Relaxed structures: Nb2MoWS8

In a sheet of Nb2MoWS8, every W atom was replaced by Sn or Re. Each began in the structure of Nb2MoWS8, and the atoms and the in-plane lattice relaxed within its symmetry.

A sheet of Nb2MoWS8, relaxed in PBE (VASP):
12
Lattice="0 -6.5503 0 5.6795 3.2752 0 0 0 16.1463" pbc="T T F"
S 0.916 -4.919 6.536
S 3.816 -3.275 6.505
S 0.916 -1.632 6.536
S 3.812 0 6.507
W 5.66 -3.275 8.073
Nb 2.864 -1.636 8.073
Mo 5.661 0 8.073
Nb 2.864 1.636 8.073
S 0.916 -4.919 9.61
S 3.816 -3.275 9.641
S 0.916 -1.632 9.61
S 3.812 0 9.64

A sheet of Nb2SnMoS8, relaxed in PBE (VASP):
12
Lattice="0 -6.9842 0 5.7251 3.4921 0 0 0 16.1462" pbc="T T F"
S 0.962 -5.066 6.479
S 3.774 -3.492 6.497
S 0.962 -1.918 6.479
S 3.817 0 6.564
Nb 2.822 -5.194 8.073
Mo 0.047 -3.492 8.073
Nb 2.822 -1.79 8.073
Sn 0.088 0 8.073
S 3.774 -3.492 9.649
S 3.817 0 9.582
S 0.962 -5.066 9.667
S 0.962 -1.918 9.667

A sheet of Nb2ReMoS8, relaxed in PBE (VASP):
12
Lattice="0 -6.5075 0 5.6385 3.2537 0 0 0 16.127" pbc="T T F"
S 0.903 -4.892 6.527
S 3.804 -3.254 6.502
S 0.903 -1.615 6.527
S 3.787 0 6.49
Re 5.632 -3.254 8.064
Nb 2.834 -1.617 8.064
Mo 5.618 0 8.064
Nb 2.834 1.617 8.064
S 0.903 -4.892 9.6
S 3.804 -3.254 9.625
S 0.903 -1.615 9.6
S 3.787 0 9.637
